Relaxed structures: In2GaP2As

One point defect at a time was put into In2GaP2As: P vacancy (site 1 of 4); In-on-Ga antisite (next to 1 As and 3 P); In vacancy (site 1 of 4). The perfect cell has 36 atoms. Its lattice was held, and the atoms relaxed.

A neutral P vacancy (site 1 of 4) in In2GaP2As (Cm), 36-atom cell, spin-polarized, relaxed in r2SCAN:
35
Lattice="-1.8874 4.112 8.0223 8.9796 -2.056 0.0035 1.8874 8.224 -8.0223" pbc="T T T"
P 9.039 6.199 -6.368
In 4.312 6.204 -5.35
P 5.768 4.132 -4.901
P 5.643 8.339 -4.937
In 9.781 2.076 -3.919
In 9.773 6.177 -3.944
As 2.357 6.177 -3.572
Ga 6.623 4.082 -2.661
Ga 6.495 8.256 -2.684
P 7.788 6.186 -2.332
P 7.866 1.995 -2.241
Ga 3.624 2.045 -1.627
Ga 3.249 6.17 -1.307
Ga 3.249 10.283 -1.299
As 4.696 4.141 -1.058
As 4.625 8.227 -1.054
In 0.098 0.325 -0.052
In 0.056 8.221 -0.065
In 0.26 3.623 0.072
P 1.473 6.029 0.248
P 1.477 10.397 0.265
In 5.726 8.233 1.339
In 5.676 0.026 1.422
In 5.761 4.074 1.365
P 7.218 2.017 1.653
P 7.163 6.166 1.671
In 2.252 2.172 2.482
In 2.465 6.18 2.615
P 3.863 4.103 3.085
In 7.863 2.004 4.098
As 0.45 6.148 4.391
As 0.468 2.05 4.459
Ga 4.7 4.11 5.312
P 5.901 2.066 5.714
As 2.808 4.071 6.972

A neutral P vacancy (site 1 of 4) in In2GaP2As (Cm), 36-atom cell, spin-polarized, relaxed in PBEsol (doubtful: it relaxed to a cell whose proportions differ from the given one's by over 8%):
35
Lattice="-1.8808 4.0984 7.9936 8.9347 -2.0492 0.0003 1.8808 8.1969 -7.9936" pbc="T T T"
P 9.013 6.183 -6.354
In 4.301 6.184 -5.333
P 5.747 4.117 -4.887
P 5.618 8.319 -4.924
In 9.731 2.07 -3.908
In 9.722 6.157 -3.932
As 2.349 6.158 -3.562
Ga 6.47 8.233 -2.676
Ga 6.589 4.063 -2.649
P 7.746 6.165 -2.324
P 7.828 1.987 -2.23
Ga 3.552 2.037 -1.581
Ga 3.233 6.151 -1.296
Ga 3.236 10.248 -1.295
As 4.666 4.127 -1.05
As 4.604 8.201 -1.051
In 0.054 8.196 -0.065
In 0.127 0.332 -0.046
In 0.27 3.62 0.058
P 1.459 6.011 0.253
P 1.469 10.361 0.265
In 5.706 8.21 1.331
In 5.653 0.024 1.414
In 5.731 4.061 1.359
P 7.191 2.01 1.634
P 7.126 6.146 1.663
In 2.226 2.151 2.435
In 2.457 6.157 2.61
P 3.833 4.072 3.064
In 7.816 1.995 4.075
As 0.47 2.043 4.431
As 0.44 6.125 4.369
Ga 4.669 4.097 5.29
P 5.877 2.065 5.705
As 2.787 4.057 6.952

A neutral In-on-Ga antisite (next to 1 As and 3 P) in In2GaP2As (Cm), 36-atom cell, relaxed in r2SCAN:
36
Lattice="-1.8874 4.112 8.0223 8.9796 -2.056 0.0035 1.8874 8.224 -8.0223" pbc="T T T"
P 9.047 6.166 -6.371
In 4.333 6.166 -5.334
P 5.767 4.11 -4.915
P 5.76 8.225 -4.898
In 9.835 2.08 -3.968
In 9.806 6.169 -3.958
As 2.388 6.186 -3.578
Ga 6.572 4.144 -2.687
Ga 6.565 8.193 -2.669
P 7.895 2.178 -2.33
P 7.824 6.17 -2.349
Ga 3.274 2.072 -1.313
Ga 3.313 6.174 -1.324
Ga 3.285 10.259 -1.303
As 4.67 4.112 -1.112
As 4.677 8.223 -1.076
In 0.033 8.223 -0.075
In 0.061 4.146 -0.049
P 1.501 2.059 0.249
P 1.545 6.194 0.254
P 1.538 10.251 0.286
In 5.708 4.113 1.293
In 5.712 8.223 1.337
In 5.71 0 1.369
P 7.152 2.063 1.652
P 7.151 6.163 1.654
In 2.41 2.03 2.651
In 2.406 6.194 2.666
P 3.814 4.112 2.974
In 7.946 2.032 4.053
As 0.472 6.167 4.45
As 0.501 2.04 4.451
In 4.681 4.111 5.354
P 6.007 1.933 5.692
As 2.681 4.113 7.036
In -1.82 4.08 7.966

A neutral In-on-Ga antisite (next to 1 As and 3 P) in In2GaP2As (Cm), 36-atom cell, relaxed in PBEsol (doubtful: it relaxed to a cell whose proportions differ from the given one's by over 8%):
36
Lattice="-1.8808 4.0984 7.9936 8.9347 -2.0492 0.0003 1.8808 8.1969 -7.9936" pbc="T T T"
P 9.005 6.145 -6.352
In 4.315 6.146 -5.318
P 5.741 4.096 -4.901
P 5.735 8.198 -4.885
In 9.785 2.072 -3.958
In 9.756 6.149 -3.949
As 2.378 6.166 -3.567
Ga 6.543 4.129 -2.68
Ga 6.535 8.166 -2.662
P 7.857 2.167 -2.323
P 7.787 6.15 -2.342
Ga 3.258 2.066 -1.306
Ga 3.295 6.153 -1.316
Ga 3.267 10.224 -1.297
As 4.647 4.099 -1.109
As 4.655 8.196 -1.072
In 0.032 8.196 -0.075
In 0.06 4.132 -0.048
P 1.49 2.052 0.25
P 1.533 6.174 0.255
P 1.526 10.217 0.287
In 5.68 4.1 1.287
In 5.685 8.195 1.331
In 5.685 -0.001 1.362
P 7.115 2.057 1.643
P 7.114 6.142 1.645
In 2.398 2.023 2.637
In 2.393 6.175 2.654
P 3.794 4.099 2.961
In 7.902 2.025 4.034
As 0.498 2.033 4.432
As 0.468 6.147 4.432
In 4.657 4.098 5.332
P 5.975 1.929 5.669
As 2.665 4.099 7.01
In -1.814 4.067 7.937

A neutral In vacancy (site 1 of 4) in In2GaP2As (Cm), 36-atom cell, spin-polarized, relaxed in r2SCAN:
35
Lattice="-1.8874 4.112 8.0223 8.9796 -2.056 0.0035 1.8874 8.224 -8.0223" pbc="T T T"
P 9.259 6.177 -6.578
In 4.309 6.182 -5.318
P 5.782 4.127 -4.916
P 5.773 8.233 -4.926
In 9.763 6.183 -4.1
In 9.8 2.063 -3.951
As 2.347 6.197 -3.56
Ga 6.565 4.114 -2.67
Ga 6.531 8.211 -2.676
P 7.827 6.173 -2.373
P 7.821 2.06 -2.322
Ga 3.257 2.046 -1.261
Ga 3.286 6.173 -1.303
Ga 3.303 10.3 -1.316
As 4.656 4.114 -1.067
As 4.661 8.22 -1.046
In 0.035 8.255 -0.086
In 0.059 4.032 -0.032
P 1.479 1.94 0.265
P 1.516 6.161 0.269
P 1.577 10.261 0.287
In 5.785 -0.081 1.353
In 5.707 4.111 1.35
In 5.787 8.321 1.351
P 7.147 2.052 1.692
P 7.143 6.182 1.653
In 2.406 2.05 2.632
In 2.43 6.188 2.68
P 3.855 4.113 3.11
In 7.933 2.056 4.124
As 0.485 2.035 4.452
As 0.494 6.183 4.475
Ga 4.641 4.14 5.362
P 5.851 2.064 5.608
As 2.779 4.128 6.972

A neutral In vacancy (site 1 of 4) in In2GaP2As (Cm), 36-atom cell, spin-polarized, relaxed in PBEsol (doubtful):
35
Lattice="-1.8808 4.0984 7.9936 8.9347 -2.0492 0.0003 1.8808 8.1969 -7.9936" pbc="T T T"
P 9.268 6.166 -6.646
In 4.267 6.157 -5.413
P 5.754 4.122 -4.922
P 5.737 8.195 -4.908
In 9.711 6.169 -4.12
In 9.755 2.052 -3.942
As 2.355 6.18 -3.581
Ga 6.546 4.103 -2.674
Ga 6.549 8.243 -2.663
P 7.8 6.164 -2.376
P 7.781 2.031 -2.318
Ga 3.275 6.156 -1.301
Ga 3.219 2.028 -1.226
Ga 3.228 10.247 -1.24
As 4.635 4.091 -1.072
As 4.643 8.2 -1.061
In 0.097 8.299 -0.091
In 0.069 3.999 -0.025
P 1.399 1.832 0.249
P 1.411 10.465 0.23
P 1.503 6.143 0.266
In 5.692 4.095 1.346
In 5.772 8.309 1.336
In 5.741 -0.099 1.353
P 7.128 6.165 1.626
P 7.114 2.027 1.701
In 2.39 2.035 2.586
In 2.433 6.154 2.665
P 3.846 4.077 3.102
In 7.818 2.032 4.174
As 0.487 2.033 4.433
As 0.49 6.135 4.457
Ga 4.67 4.041 5.357
P 5.904 2.042 5.852
As 2.756 4.096 6.929
